Relaxed structures: Ca2Mg2AsSe2Cl

In Ca2Mg2AsSe2Cl, every Se atom was replaced by S or Te. Each began in the structure of Ca2Mg2AsSe2Cl, and the atoms and the lattice relaxed within its symmetry.

Ca2Mg2AsSe2Cl (Imm2), relaxed in r2SCAN (our DFT code):
{"group": "Imm2", "cell": {"a": 5.599, "b": 5.793, "c": 11.642}, "sites": [["As", "2a", 0, 0, 0.0058], ["Ca", "2a", 0, 0, 0.7628], ["Ca", "2b", 0, 0.5, 0.0017], ["Cl", "2a", 0, 0, 0.5035], ["Mg", "2a", 0, 0, 0.2238], ["Mg", "2b", 0, 0.5, 0.4997], ["Se", "2b", 0, 0.5, 0.2603], ["Se", "2b", 0, 0.5, 0.7424]]}

Ca2Mg2AsSe2Cl (Imm2), relaxed in vdW-DF3-opt1 (Quantum ESPRESSO):
{"group": "Imm2", "cell": {"a": 5.576, "b": 5.754, "c": 11.481}, "sites": [["As", "2a", 0, 0, 0.0062], ["Ca", "2a", 0, 0, 0.7612], ["Ca", "2b", 0, 0.5, 0.0016], ["Cl", "2a", 0, 0, 0.501], ["Mg", "2a", 0, 0, 0.2284], ["Mg", "2b", 0, 0.5, 0.4994], ["Se", "2b", 0, 0.5, 0.2595], ["Se", "2b", 0, 0.5, 0.7427]]}

Ca2Mg2AsSe2Cl (Imm2), relaxed in r2SCAN+D3(BJ) (our DFT code):
{"group": "Imm2", "cell": {"a": 5.575, "b": 5.753, "c": 11.503}, "sites": [["As", "2a", 0, 0, 0.0065], ["Ca", "2a", 0, 0, 0.762], ["Ca", "2b", 0, 0.5, 0.0018], ["Cl", "2a", 0, 0, 0.5005], ["Mg", "2a", 0, 0, 0.2268], ["Mg", "2b", 0, 0.5, 0.4998], ["Se", "2b", 0, 0.5, 0.2605], ["Se", "2b", 0, 0.5, 0.7421]]}

Ca2Mg2AsSe2Cl (Imm2), relaxed in HSE03 (VASP):
{"group": "Imm2", "cell": {"a": 5.602, "b": 5.802, "c": 11.663}, "sites": [["As", "2a", 0, 0, 0.0064], ["Ca", "2a", 0, 0, 0.7626], ["Ca", "2b", 0, 0.5, 0.0016], ["Cl", "2a", 0, 0, 0.5034], ["Mg", "2a", 0, 0, 0.2237], ["Mg", "2b", 0, 0.5, 0.4995], ["Se", "2b", 0, 0.5, 0.2611], ["Se", "2b", 0, 0.5, 0.7416]]}

Ca2Mg2AsSe2Cl (Imm2), relaxed in LDA (CP2K):
{"group": "Imm2", "cell": {"a": 5.548, "b": 5.72, "c": 11.423}, "sites": [["As", "2a", 0, 0, 0.0057], ["Ca", "2a", 0, 0, 0.7613], ["Ca", "2b", 0, 0.5, 0.0017], ["Cl", "2a", 0, 0, 0.5021], ["Mg", "2a", 0, 0, 0.2279], ["Mg", "2b", 0, 0.5, 0.4994], ["Se", "2b", 0, 0.5, 0.2584], ["Se", "2b", 0, 0.5, 0.7434]]}

Ca2Mg2AsS2Cl (Imm2), relaxed in PBEsol (our DFT code):
{"group": "Imm2", "cell": {"a": 5.444, "b": 5.64, "c": 11.101}, "sites": [["As", "2a", 0, 0, 0.0088], ["Ca", "2a", 0, 0, 0.7586], ["Ca", "2b", 0, 0.5, 0.0019], ["Cl", "2a", 0, 0, 0.4914], ["Mg", "2a", 0, 0, 0.2374], ["Mg", "2b", 0, 0.5, 0.4989], ["S", "2b", 0, 0.5, 0.2598], ["S", "2b", 0, 0.5, 0.7431]]}

Ca2Mg2AsS2Cl (Imm2), relaxed in vdW-DF3-opt1 (Quantum ESPRESSO):
{"group": "Imm2", "cell": {"a": 5.449, "b": 5.646, "c": 11.097}, "sites": [["As", "2a", 0, 0, 0.0088], ["Ca", "2a", 0, 0, 0.7582], ["Ca", "2b", 0, 0.5, 0.0018], ["Cl", "2a", 0, 0, 0.492], ["Mg", "2a", 0, 0, 0.2374], ["Mg", "2b", 0, 0.5, 0.4988], ["S", "2b", 0, 0.5, 0.2597], ["S", "2b", 0, 0.5, 0.7433]]}

Ca2Mg2AsS2Cl (Imm2), relaxed in r2SCAN+D3(BJ) (our DFT code):
{"group": "Imm2", "cell": {"a": 5.453, "b": 5.647, "c": 11.108}, "sites": [["As", "2a", 0, 0, 0.0092], ["Ca", "2a", 0, 0, 0.7588], ["Ca", "2b", 0, 0.5, 0.002], ["Cl", "2a", 0, 0, 0.4907], ["Mg", "2a", 0, 0, 0.2365], ["Mg", "2b", 0, 0.5, 0.4993], ["S", "2b", 0, 0.5, 0.2608], ["S", "2b", 0, 0.5, 0.7426]]}

Ca2Mg2AsS2Cl (Imm2), relaxed in HSE06 (our DFT code):
{"group": "Imm2", "cell": {"a": 5.475, "b": 5.695, "c": 11.232}, "sites": [["As", "2a", 0, 0, 0.0096], ["Ca", "2a", 0, 0, 0.7597], ["Ca", "2b", 0, 0.5, 0.0018], ["Cl", "2a", 0, 0, 0.4917], ["Mg", "2a", 0, 0, 0.2349], ["Mg", "2b", 0, 0.5, 0.4985], ["S", "2b", 0, 0.5, 0.261], ["S", "2b", 0, 0.5, 0.7428]]}

Ca2Mg2AsS2Cl (Imm2), relaxed in HSE03 (VASP):
{"group": "Imm2", "cell": {"a": 5.479, "b": 5.698, "c": 11.224}, "sites": [["As", "2a", 0, 0, 0.0099], ["Ca", "2a", 0, 0, 0.7598], ["Ca", "2b", 0, 0.5, 0.0018], ["Cl", "2a", 0, 0, 0.491], ["Mg", "2a", 0, 0, 0.2351], ["Mg", "2b", 0, 0.5, 0.4986], ["S", "2b", 0, 0.5, 0.2614], ["S", "2b", 0, 0.5, 0.7424]]}

Ca2Mg2AsS2Cl (Imm2), relaxed in LDA (CP2K):
{"group": "Imm2", "cell": {"a": 5.423, "b": 5.611, "c": 11.066}, "sites": [["As", "2a", 0, 0, 0.0078], ["Ca", "2a", 0, 0, 0.7584], ["Ca", "2b", 0, 0.5, 0.0021], ["Cl", "2a", 0, 0, 0.4935], ["Mg", "2a", 0, 0, 0.2357], ["Mg", "2b", 0, 0.5, 0.4998], ["S", "2b", 0, 0.5, 0.2585], ["S", "2b", 0, 0.5, 0.7442]]}

Ca2Mg2AsTe2Cl (Imm2), relaxed in r2SCAN (our DFT code):
{"group": "Imm2", "cell": {"a": 5.868, "b": 6.013, "c": 12.368}, "sites": [["As", "2a", 0, 0, 0.0014], ["Ca", "2a", 0, 0, 0.7704], ["Ca", "2b", 0, 0.5, 0.0025], ["Cl", "2a", 0, 0, 0.5168], ["Mg", "2a", 0, 0, 0.2062], ["Mg", "2b", 0, 0.5, 0.5007], ["Te", "2b", 0, 0.5, 0.2607], ["Te", "2b", 0, 0.5, 0.7412]]}

Ca2Mg2AsTe2Cl (Imm2), relaxed in PBEsol (our DFT code):
{"group": "Imm2", "cell": {"a": 5.826, "b": 5.954, "c": 12.216}, "sites": [["As", "2a", 0, 0, 0.0005], ["Ca", "2a", 0, 0, 0.7678], ["Ca", "2b", 0, 0.5, 0.0027], ["Cl", "2a", 0, 0, 0.5173], ["Mg", "2a", 0, 0, 0.2086], ["Mg", "2b", 0, 0.5, 0.5008], ["Te", "2b", 0, 0.5, 0.2604], ["Te", "2b", 0, 0.5, 0.7419]]}

Ca2Mg2AsTe2Cl (Imm2), relaxed in vdW-DF3-opt1 (Quantum ESPRESSO):
{"group": "Imm2", "cell": {"a": 5.837, "b": 5.967, "c": 12.208}, "sites": [["As", "2a", 0, 0, 0.0007], ["Ca", "2a", 0, 0, 0.7673], ["Ca", "2b", 0, 0.5, 0.0026], ["Cl", "2a", 0, 0, 0.5169], ["Mg", "2a", 0, 0, 0.209], ["Mg", "2b", 0, 0.5, 0.5007], ["Te", "2b", 0, 0.5, 0.2603], ["Te", "2b", 0, 0.5, 0.7423]]}

Ca2Mg2AsTe2Cl (Imm2), relaxed in HSE06 (our DFT code):
{"group": "Imm2", "cell": {"a": 5.866, "b": 6.013, "c": 12.384}, "sites": [["As", "2a", 0, 0, 0.0015], ["Ca", "2a", 0, 0, 0.7696], ["Ca", "2b", 0, 0.5, 0.0025], ["Cl", "2a", 0, 0, 0.5175], ["Mg", "2a", 0, 0, 0.206], ["Mg", "2b", 0, 0.5, 0.5008], ["Te", "2b", 0, 0.5, 0.2614], ["Te", "2b", 0, 0.5, 0.7407]]}

Ca2Mg2AsTe2Cl (Imm2), relaxed in HSE03 (VASP):
{"group": "Imm2", "cell": {"a": 5.87, "b": 6.017, "c": 12.393}, "sites": [["As", "2a", 0, 0, 0.0015], ["Ca", "2a", 0, 0, 0.7697], ["Ca", "2b", 0, 0.5, 0.0025], ["Cl", "2a", 0, 0, 0.5176], ["Mg", "2a", 0, 0, 0.2058], ["Mg", "2b", 0, 0.5, 0.5008], ["Te", "2b", 0, 0.5, 0.2616], ["Te", "2b", 0, 0.5, 0.7404]]}

Ca2Mg2AsTe2Cl (Imm2), relaxed in LDA (CP2K):
{"group": "Imm2", "cell": {"a": 5.798, "b": 5.931, "c": 12.14}, "sites": [["As", "2a", 0, 0, 0.9998], ["Ca", "2a", 0, 0, 0.7667], ["Ca", "2b", 0, 0.5, 0.0026], ["Cl", "2a", 0, 0, 0.5199], ["Mg", "2a", 0, 0, 0.208], ["Mg", "2b", 0, 0.5, 0.5001], ["Te", "2b", 0, 0.5, 0.2592], ["Te", "2b", 0, 0.5, 0.7437]]}

Ca2Mg2AsS2Cl (Imm2), held on the lattice of Ca2Mg2AsSe2Cl, relaxed in r2SCAN (our DFT code):
{"group": "Imm2", "cell": {"a": 5.599, "b": 5.793, "c": 11.643}, "sites": [["As", "2a", 0, 0, 0.0075], ["Ca", "2a", 0, 0, 0.7623], ["Ca", "2b", 0, 0.5, 0.0008], ["Cl", "2a", 0, 0, 0.5017], ["Mg", "2a", 0, 0, 0.2263], ["Mg", "2b", 0, 0.5, 0.4954], ["S", "2b", 0, 0.5, 0.2613], ["S", "2b", 0, 0.5, 0.7447]]}

Ca2Mg2AsS2Cl (Imm2), held on the lattice of Ca2Mg2AsSe2Cl, relaxed in PBEsol (our DFT code):
{"group": "Imm2", "cell": {"a": 5.571, "b": 5.747, "c": 11.482}, "sites": [["As", "2a", 0, 0, 0.0077], ["Ca", "2a", 0, 0, 0.7612], ["Ca", "2b", 0, 0.5, 0.0014], ["Cl", "2a", 0, 0, 0.4978], ["Mg", "2a", 0, 0, 0.2306], ["Mg", "2b", 0, 0.5, 0.4973], ["S", "2b", 0, 0.5, 0.2602], ["S", "2b", 0, 0.5, 0.7439]]}

Ca2Mg2AsS2Cl (Imm2), held on the lattice of Ca2Mg2AsSe2Cl, relaxed in vdW-DF3-opt1 (Quantum ESPRESSO):
{"group": "Imm2", "cell": {"a": 5.576, "b": 5.753, "c": 11.484}, "sites": [["As", "2a", 0, 0, 0.0077], ["Ca", "2a", 0, 0, 0.7608], ["Ca", "2b", 0, 0.5, 0.0013], ["Cl", "2a", 0, 0, 0.4988], ["Mg", "2a", 0, 0, 0.2304], ["Mg", "2b", 0, 0.5, 0.4967], ["S", "2b", 0, 0.5, 0.2599], ["S", "2b", 0, 0.5, 0.7444]]}

Ca2Mg2AsS2Cl (Imm2), held on the lattice of Ca2Mg2AsSe2Cl, relaxed in HSE06 (our DFT code):
{"group": "Imm2", "cell": {"a": 5.6, "b": 5.8, "c": 11.668}, "sites": [["As", "2a", 0, 0, 0.0083], ["Ca", "2a", 0, 0, 0.7624], ["Ca", "2b", 0, 0.5, 0.9999], ["Cl", "2a", 0, 0, 0.5023], ["Mg", "2a", 0, 0, 0.2264], ["Mg", "2b", 0, 0.5, 0.4929], ["S", "2b", 0, 0.5, 0.2623], ["S", "2b", 0, 0.5, 0.7456]]}

Ca2Mg2AsS2Cl (Imm2), held on the lattice of Ca2Mg2AsSe2Cl, relaxed in HSE03 (VASP):
{"group": "Imm2", "cell": {"a": 5.602, "b": 5.802, "c": 11.663}, "sites": [["As", "2a", 0, 0, 0.0085], ["Ca", "2a", 0, 0, 0.7624], ["Ca", "2b", 0, 0.5, 0.0001], ["Cl", "2a", 0, 0, 0.5017], ["Mg", "2a", 0, 0, 0.2264], ["Mg", "2b", 0, 0.5, 0.4934], ["S", "2b", 0, 0.5, 0.2626], ["S", "2b", 0, 0.5, 0.745]]}

Ca2Mg2AsS2Cl (Imm2), held on the lattice of Ca2Mg2AsSe2Cl, relaxed in LDA (CP2K):
{"group": "Imm2", "cell": {"a": 5.547, "b": 5.719, "c": 11.431}, "sites": [["As", "2a", 0, 0, 0.0065], ["Ca", "2a", 0, 0, 0.7605], ["Ca", "2b", 0, 0.5, 0.0016], ["Cl", "2a", 0, 0, 0.4997], ["Mg", "2a", 0, 0, 0.2293], ["Mg", "2b", 0, 0.5, 0.4996], ["S", "2b", 0, 0.5, 0.2582], ["S", "2b", 0, 0.5, 0.7446]]}
